Relaxed structures: Sn3Ge5S4Se4

Sheets with different numbers of (001) layers were taken from layered Sn3Ge5S4Se4, stacked as in the bulk. Indices refer to the conventional cell of the ordered crystal (Pm). Each sheet stands free in vacuum, and its atoms and in-plane lattice relaxed.

Sn3Ge5S4Se4 (Pm), relaxed in rev-vdW-DF2 (VASP):
{"group": "Pm", "cell": {"a": 8.712, "b": 3.912, "c": 11.099, "beta": 90.46}, "sites": [["Ge", "1a", 0.4496, 0, 0.125], ["Ge", "1a", 0.7963, 0, 0.6401], ["Ge", "1a", 0.9456, 0, 0.1225], ["Ge", "1b", 0.072, 0.5, 0.8837], ["Ge", "1b", 0.5758, 0.5, 0.8814], ["S", "1a", 0.2503, 0, 0.8565], ["S", "1a", 0.4866, 0, 0.3427], ["S", "1a", 0.7556, 0, 0.8548], ["S", "1a", 0.9845, 0, 0.3399], ["Se", "1b", 0.2497, 0.5, 0.1331], ["Se", "1b", 0.5169, 0.5, 0.6483], ["Se", "1b", 0.7466, 0.5, 0.1342], ["Se", "1b", 0.9957, 0.5, 0.6516], ["Sn", "1a", 0.2949, 0, 0.6236], ["Sn", "1b", 0.1883, 0.5, 0.378], ["Sn", "1b", 0.6917, 0.5, 0.3845]]}

A sheet of Sn3Ge5S4Se4 (Pm), 1 layer, relaxed in r2SCAN+rVV10 (VASP):
16
Lattice="9.0359 0 0 0 3.8231 0 0 0 21.45" pbc="T T F"
Ge 0.626 1.912 6.583
Ge 5.178 1.912 6.637
S 2.175 0 6.851
S 6.75 0 6.868
Se 8.974 1.912 9.043
Se 4.643 1.912 9.103
Ge 7.258 0 9.212
Sn 2.723 0 9.411
Sn 6.31 1.912 12.078
Sn 1.767 1.912 12.158
S 0.007 0 12.498
S 4.533 0 12.465
Ge 4.144 0 14.838
Se 2.411 1.912 14.799
Se 6.899 1.912 14.764
Ge 8.62 0 14.863

A sheet of Sn3Ge5S4Se4 (Pm), 1 layer, relaxed in rev-vdW-DF2 (VASP):
16
Lattice="8.6891 0 0 0 3.9266 0 0 0 21.45" pbc="T T F"
Ge 0.573 1.963 6.572
Ge 4.926 1.963 6.618
S 2.148 0 6.793
S 6.525 0 6.803
Se 4.511 1.963 9.131
Se 8.666 1.963 9.074
Ge 6.917 0 9.185
Sn 2.56 0 9.394
Sn 6.135 1.963 12.104
Sn 1.767 1.963 12.178
S 4.315 0 12.439
S 8.653 0 12.465
Ge 4.029 0 14.843
Se 6.582 1.963 14.837
Ge 8.34 0 14.864
Se 2.26 1.963 14.87

A sheet of Sn3Ge5S4Se4 (Pm), 2 layers, relaxed in r2SCAN+rVV10 (VASP):
32
Lattice="8.9942 0 0 0 3.829 0 0 0 32.55" pbc="T T F"
Ge 0.599 1.914 6.591
Ge 5.144 1.914 6.65
S 2.15 0 6.846
S 6.715 0 6.876
Se 4.615 1.914 9.119
Se 8.928 1.914 9.06
Ge 7.21 0 9.224
Sn 2.689 0 9.408
Sn 6.279 1.914 12.087
Sn 1.749 1.914 12.154
S 4.531 0 12.541
S 0.02 0 12.579
Se 2.406 1.914 14.792
Se 6.874 1.914 14.775
Ge 4.115 0 14.941
Ge 8.576 0 14.977
Ge 0.738 1.914 17.626
Ge 5.271 1.914 17.663
S 2.271 0 17.931
S 6.827 0 17.938
Se 0.033 1.914 20.112
Se 4.719 1.914 20.159
Ge 7.322 0 20.297
Sn 2.815 0 20.504
Sn 1.846 1.914 23.24
Sn 6.375 1.914 23.151
S 4.596 0 23.533
S 0.086 0 23.579
Se 6.946 1.914 25.846
Ge 4.22 0 25.909
Ge 8.665 0 25.947
Se 2.488 1.914 25.881

A sheet of Sn3Ge5S4Se4 (Pm), 2 layers, relaxed in rev-vdW-DF2 (VASP):
32
Lattice="8.6956 0 0 0 3.9181 0 0 0 32.55" pbc="T T F"
Ge 0.563 1.959 6.547
Ge 4.922 1.959 6.597
S 2.14 0 6.764
S 6.521 0 6.78
Se 4.505 1.959 9.113
Se 8.665 1.959 9.054
Ge 6.911 0 9.164
Sn 2.547 0 9.368
Sn 1.731 1.959 12.131
Sn 6.109 1.959 12.064
S 4.325 0 12.495
S 8.66 0 12.529
Se 2.263 1.959 14.816
Se 6.586 1.959 14.798
Ge 4.003 0 14.931
Ge 8.319 0 14.963
Ge 0.702 1.959 17.64
Ge 5.061 1.959 17.67
S 2.264 0 17.908
S 6.642 0 17.911
Se 0.08 1.959 20.171
Se 4.618 1.959 20.216
Ge 7.035 0 20.307
Sn 2.682 0 20.522
Sn 6.222 1.959 23.208
Sn 1.852 1.959 23.29
S 4.401 0 23.546
S 0.047 0 23.574
Se 6.671 1.959 25.946
Ge 4.117 0 25.954
Ge 8.429 0 25.976
Se 2.349 1.959 25.984
